Relaxed structures: C14H24Ge2

Hydrostatic pressure was applied to C14H24Ge2. The atoms and the lattice relaxed at each pressure.

C14H24Ge2 (C2/m), relaxed in rVV10 (Quantum ESPRESSO):
{"group": "C2/m", "cell": {"a": 13.961, "b": 10.518, "c": 5.525, "beta": 107.45}, "sites": [["C", "4h", 0, 0.3665, 0.5], ["C", "4i", 0.0365, 0, 0.4592], ["C", "4i", 0.2314, 0.5, 0.3271], ["C", "8j", 0.0458, 0.4334, 0.7242], ["C", "8j", 0.1559, 0.156, 0.1574], ["Ge", "4i", 0.157, 0, 0.3556], ["H", "4h", 0, 0.2623, 0.5], ["H", "4i", 0.1588, 0.5, 0.367], ["H", "8j", 0.081, 0.3817, 0.9001], ["H", "8j", 0.0998, 0.1473, 0.9695], ["H", "8j", 0.1377, 0.2381, 0.259], ["H", "8j", 0.2307, 0.1702, 0.1334], ["H", "8j", 0.2368, 0.415, 0.2161]]}

C14H24Ge2 (C2/m), at 1 GPa, relaxed in HSE06+D3 (VASP):
{"group": "C2/m", "cell": {"a": 13.712, "b": 10.351, "c": 5.472, "beta": 107.53}, "sites": [["C", "4h", 0, 0.3656, 0.5], ["C", "4i", 0.0366, 0, 0.4591], ["C", "4i", 0.2319, 0.5, 0.3239], ["C", "8j", 0.0458, 0.433, 0.7247], ["C", "8j", 0.1577, 0.1561, 0.1626], ["Ge", "4i", 0.1583, 0, 0.3579], ["H", "4h", 0, 0.2609, 0.5], ["H", "4i", 0.1578, 0.5, 0.3586], ["H", "8j", 0.0808, 0.3811, 0.9008], ["H", "8j", 0.1034, 0.1473, 0.9715], ["H", "8j", 0.1366, 0.2377, 0.2618], ["H", "8j", 0.2341, 0.1726, 0.1467], ["H", "8j", 0.2384, 0.4148, 0.2138]]}

C14H24Ge2 (C2/m), at 1 GPa, relaxed in r2SCAN+D3(BJ) (our DFT code):
{"group": "C2/m", "cell": {"a": 13.563, "b": 10.323, "c": 5.426, "beta": 107.76}, "sites": [["C", "4h", 0, 0.365, 0.5], ["C", "4i", 0.0361, 0, 0.4553], ["C", "4i", 0.2307, 0.5, 0.3238], ["C", "8j", 0.0468, 0.4327, 0.7272], ["C", "8j", 0.1575, 0.1573, 0.1564], ["Ge", "4i", 0.1586, 0, 0.3523], ["H", "4h", 0, 0.26, 0.5], ["H", "4i", 0.1552, 0.5, 0.3553], ["H", "8j", 0.0825, 0.3807, 0.905], ["H", "8j", 0.1029, 0.1484, 0.9626], ["H", "8j", 0.1351, 0.2382, 0.2567], ["H", "8j", 0.2347, 0.1754, 0.1422], ["H", "8j", 0.238, 0.4145, 0.2138]]}

C14H24Ge2 (C2/m), at 2 GPa, relaxed in HSE06+D3 (VASP):
{"group": "C2/m", "cell": {"a": 13.448, "b": 10.188, "c": 5.381, "beta": 107.63}, "sites": [["C", "4h", 0, 0.3634, 0.5], ["C", "4i", 0.0367, 0, 0.4563], ["C", "4i", 0.2295, 0.5, 0.3192], ["C", "8j", 0.0466, 0.4319, 0.7283], ["C", "8j", 0.1598, 0.1588, 0.1585], ["Ge", "4i", 0.1604, 0, 0.3546], ["H", "4h", 0, 0.2571, 0.5], ["H", "4i", 0.1533, 0.5, 0.3502], ["H", "8j", 0.0822, 0.3793, 0.9074], ["H", "8j", 0.1081, 0.1482, 0.9601], ["H", "8j", 0.1336, 0.2399, 0.2546], ["H", "8j", 0.2371, 0.4135, 0.2087], ["H", "8j", 0.2387, 0.1792, 0.1539]]}

C14H24Ge2 (C2/m), at 2 GPa, relaxed in rVV10 (Quantum ESPRESSO):
{"group": "C2/m", "cell": {"a": 13.346, "b": 10.2, "c": 5.367, "beta": 107.96}, "sites": [["C", "4h", 0, 0.3623, 0.5], ["C", "4i", 0.0356, 0, 0.4497], ["C", "4i", 0.228, 0.5, 0.3175], ["C", "8j", 0.0483, 0.4314, 0.731], ["C", "8j", 0.1595, 0.1615, 0.1478], ["Ge", "4i", 0.161, 0, 0.3459], ["H", "4h", 0, 0.2549, 0.5], ["H", "4i", 0.1493, 0.5, 0.342], ["H", "8j", 0.085, 0.3784, 0.9126], ["H", "8j", 0.1081, 0.1496, 0.9449], ["H", "8j", 0.1304, 0.2417, 0.2436], ["H", "8j", 0.2376, 0.4127, 0.2079], ["H", "8j", 0.2401, 0.1842, 0.1486]]}

C14H24Ge2 (C2/m), at 4 GPa, relaxed in HSE06+D3 (VASP):
{"group": "C2/m", "cell": {"a": 13.025, "b": 9.992, "c": 5.284, "beta": 108.17}, "sites": [["C", "4h", 0, 0.3608, 0.5], ["C", "4i", 0.0357, 0, 0.4488], ["C", "4i", 0.2272, 0.5, 0.3161], ["C", "8j", 0.0483, 0.4307, 0.733], ["C", "8j", 0.1609, 0.1624, 0.1502], ["Ge", "4i", 0.1624, 0, 0.3454], ["H", "4h", 0, 0.2524, 0.5], ["H", "4i", 0.1468, 0.5, 0.3364], ["H", "8j", 0.0847, 0.3773, 0.9163], ["H", "8j", 0.1097, 0.1511, 0.9449], ["H", "8j", 0.1304, 0.2425, 0.2464], ["H", "8j", 0.2377, 0.412, 0.2069], ["H", "8j", 0.243, 0.1865, 0.1555]]}

C14H24Ge2 (C2/m), at 4 GPa, relaxed in rVV10 (Quantum ESPRESSO):
{"group": "C2/m", "cell": {"a": 12.879, "b": 10.048, "c": 5.312, "beta": 108.86}, "sites": [["C", "4h", 0, 0.3602, 0.5], ["C", "4i", 0.0325, 0, 0.4374], ["C", "4i", 0.2275, 0.5, 0.3168], ["C", "8j", 0.0501, 0.4305, 0.7347], ["C", "8j", 0.1593, 0.1649, 0.1404], ["Ge", "4i", 0.1614, 0, 0.3341], ["H", "4h", 0, 0.2513, 0.5], ["H", "4i", 0.144, 0.5, 0.3269], ["H", "8j", 0.0878, 0.3771, 0.9197], ["H", "8j", 0.1075, 0.1538, 0.9319], ["H", "8j", 0.1265, 0.2434, 0.2374], ["H", "8j", 0.2407, 0.4116, 0.2106], ["H", "8j", 0.2434, 0.1906, 0.1511]]}

C14H24Ge2 (C2/m), at 4 GPa, relaxed in r2SCAN+D3(BJ) (our DFT code):
{"group": "C2/m", "cell": {"a": 12.877, "b": 10.002, "c": 5.256, "beta": 108.45}, "sites": [["C", "4h", 0, 0.3606, 0.5], ["C", "4i", 0.0343, 0, 0.4428], ["C", "4i", 0.2276, 0.5, 0.3146], ["C", "8j", 0.0492, 0.4307, 0.7351], ["C", "8j", 0.1611, 0.1637, 0.1472], ["Ge", "4i", 0.1624, 0, 0.34], ["H", "4h", 0, 0.2523, 0.5], ["H", "4i", 0.1453, 0.5, 0.3274], ["H", "8j", 0.086, 0.3774, 0.9198], ["H", "8j", 0.11, 0.1536, 0.9392], ["H", "8j", 0.1291, 0.2421, 0.2449], ["H", "8j", 0.24, 0.4123, 0.207], ["H", "8j", 0.2443, 0.1891, 0.1568]]}
